Relaxed structures: Hf3ZrO8

In Hf3ZrO8, every Hf atom was replaced by Ti or Sn. Each began in the structure of Hf3ZrO8, and the atoms and the lattice relaxed within its symmetry.

ZrTi3O8 (I-42m), held on the lattice of Hf3ZrO8, relaxed in PBEsol (Quantum ESPRESSO):
{"group": "I-42m", "cell": {"a": 5.05, "c": 10.307}, "sites": [["O", "8i", 0.2163, 0.2163, 0.3281], ["O", "8i", 0.2296, 0.2296, 0.0852], ["Ti", "2a", 0, 0, 0], ["Ti", "4d", 0, 0.5, 0.25], ["Zr", "2b", 0, 0, 0.5]]}
